Monoclinic W2HfTiSi2Ge6 from first principles

W2HfTiSi2Ge6 was modelled from WTiSiGe3 (C2; itself made from TiGe2 by substitution) by replacing 50% of the Ti by Hf in an ordered pattern.

The geometry is from r2SCAN (VASP, 500 eV cutoff) under symmetry constraints. Single-point runs followed with the hybrid HSE06 (VASP). Values from PBEsol (GPAW) and the machine-learned potential PET-OMat-S follow a separate relaxation.

Computing times, on virtual CPUs of a shared Intel Xeon server
Method | k-points | One run
r2SCAN (VASP) | 6×5×5 | not given
PBEsol (GPAW) | 6×5×5 | 2 min on 4 CPUs
mBEEF (VASP) | 6×5×5 | not given
revTPSS (VASP) | 6×5×5 | not given
HSE06 (VASP) | 6×6×6 | not given
PET-OMat-S | n/a | under 1 s on 1 CPU
One run is the wall time to compute the 12-atom cell from scratch, at fixed geometry with those k-points, plus any analysis of its bands, orbitals and charges, which differs between methods. HSE06 (VASP) takes its exact exchange from every second k-point along each axis.

Optical values are for the mean permittivity over polarisations, from direct transitions, broadened by 0.1 eV or more, and lack excitons, local fields and phonons. They have a k-mesh of their own (8×8×8), which can leave them a few per cent off. Free electrons have Gaussian fillings of 0.2 eV here, and an assumed damping of 0.1 eV. In tests on known metals, the reflectance of orange or red light was typically 5 points off, but up to 30 in coloured ones such as copper and gold. In tests on known crystals, the index and extinction at 193 nm were typically 0.1 off, and at times 0.6. HSE06 tends to make a metal's bands too wide and its moments too large, so a GGA is often nearer to measurement. The density of states is a broadened average over interpolated bands, and can be 20% or more from the value at the Fermi level itself.

Formation energy (eV/atom): r2SCAN gives −0.138, PBEsol gives −0.281, PET-OMat-S gives −0.201
Volume per atom (Å³): r2SCAN gives 15.53, PBEsol gives 15.26, PET-OMat-S gives 15.69
Reflectance at 589 nm (%): r2SCAN gives 52.5, PBEsol gives 52.1
Refractive index at 589 nm: r2SCAN gives 4.28, PBEsol gives 4.20
Extinction coefficient at 193 nm: r2SCAN gives 3.34, PBEsol gives 3.41
Bulk modulus (GPa): PET-OMat-S gives 147
Density of states within 0.4 eV of E_F (states/eV per atom): r2SCAN gives 0.33, HSE06 gives 0.24, PBEsol gives 0.41

It has no band gap in r2SCAN. It has none in HSE06 either.

At 0 K, PET-OMat-S finds no imaginary vibration in a supercell of 24 atoms.

The crystal is monoclinic, C2 (No. 5), with a = 8.675 Å, b = 8.777 Å, c = 4.895 Å, β = 90.0°. Its sites are Si 2b (0, 0.650, 1/2), 2a (0, 0.152, 0); Hf 2b (0, 0.001, 1/2); Ti 2a (0, 0.502, 0); Ge 4c (0.254, 0.908, 0.243), 2b (0, 0.349, 1/2), 2a (0, 0.846, 0), 4c (0.246, 0.596, 0.244); W 4c (0.250, 0.246, 0.255).